Relaxed structures: SnGe

The crystal structure of SnGe was changed from P2/c to zinc blende, wurtzite or NiAs type. The composition was held, and the atoms and the lattice relaxed within each structure's symmetry.

SnGe (P2/c), unstable to distortion according to a learned potential, relaxed in r2SCAN (VASP):
{"group": "P2/c", "cell": {"a": 3.083, "b": 7.832, "c": 4.126, "beta": 111.5}, "sites": [["Ge", "2f", 0.5, 0.3949, 0.75], ["Sn", "2e", 0, 0.1462, 0.25]]}

SnGe (P2/c), unstable to distortion according to a learned potential, relaxed in PBE (VASP):
{"group": "P2/c", "cell": {"a": 3.106, "b": 7.933, "c": 4.169, "beta": 111.47}, "sites": [["Ge", "2f", 0.5, 0.3955, 0.75], ["Sn", "2e", 0, 0.1468, 0.25]]}

SnGe (P2/c), unstable to distortion according to a learned potential, relaxed in TPSS (VASP):
{"group": "P2/c", "cell": {"a": 3.079, "b": 7.871, "c": 4.146, "beta": 111.52}, "sites": [["Ge", "2f", 0.5, 0.3952, 0.75], ["Sn", "2e", 0, 0.1462, 0.25]]}

SnGe (P63/mmc), relaxed in r2SCAN (VASP):
{"group": "P6_3/mmc", "cell": {"a": 4.006, "c": 6.932}, "sites": [["Ge", "2c", "1/3", "2/3", 0.25], ["Sn", "2a", 0, 0, 0]]}

SnGe (P63/mmc), relaxed in TPSS (VASP) (doubtful: it relaxed to a cell whose proportions differ from the given one's by over 8%):
{"group": "P6_3/mmc", "cell": {"a": 3.86, "c": 7.455}, "sites": [["Ge", "2c", "1/3", "2/3", 0.25], ["Sn", "2a", 0, 0, 0]]}
